Orthorhombic TlIn3Br4 from first principles

The starting structure is a calculated one from the Alexandria database (agm005917959).

Method
Our DFT code relaxed the cell in r2SCAN, with our DFT code's soft PAW datasets, plane waves to 500 eV, Gaussian smearing of 0.02 eV. That geometry also served for the hybrid HSE06 (VASP). A copy was also relaxed with PBEsol (our DFT code) and r2SCAN+SOC (our DFT code).

Computing times, on virtual CPUs of a shared AMD EPYC server
Method | k-points | One run
r2SCAN (our DFT code) | 4×4×6 | 45 s on 1 CPU
PBEsol (our DFT code) | 4×4×6 | 26 s on 1 CPU
r2SCAN+SOC (our DFT code) | 4×4×6 | 45 s on 2 CPUs
HSE06 (VASP) | 2×2×3 | not given
DD-RSH-CAM (our DFT code) | 2×2×3 | 42 s on 1 CPU
One run is the wall time to compute the 8-atom cell from scratch, at fixed geometry with those k-points, plus any analysis of its bands, orbitals and charges, which differs between methods. One run of DD-RSH-CAM (our DFT code) leaves out the run for its permittivity.

The formation energy's elemental references include the Br2 molecule.

Properties
Property | Method and value
Band gap (eV) | r2SCAN gives 1.48, HSE06 gives 1.83, PBEsol gives 0.87, r2SCAN+SOC gives 1.34
Formation energy (eV/atom) | r2SCAN gives −0.865, PBEsol gives −0.731, r2SCAN+SOC gives −0.839
Volume per atom (Å³) | r2SCAN gives 36.64, PBEsol gives 34.49, r2SCAN+SOC gives 36.51
Bulk modulus (GPa) | PBEsol gives 21
Mean electronic permittivity | r2SCAN gives 5.46
Shear modulus (GPa) | PBEsol gives 6
Debye temperature from elasticity (K) | PBEsol gives 114

In r2SCAN the gap is direct; the valence edge is mainly Br p and In s; the conduction edge is mainly In p. MN15-L in the program VASP has no result, as it failed a test of convergence.

Stability
At 0 K, r2SCAN finds it unstable, with imaginary vibration at the zone centre (down to 40i cm⁻¹).

Structure
Orthorhombic, Cmmm (No. 65), with a = 9.390 Å, b = 13.285 Å, c = 4.699 Å
Br 4h (0.252, 0, 1/2), 4i (0, 0.2508, 0)
In 2b (0, 1/2, 0), 4f (1/4, 1/4, 1/2)
Tl 2a (0, 0, 0)

Tl has 6 Br at 3.33 Å; In has 6 Br at 3.31 to 3.32 Å.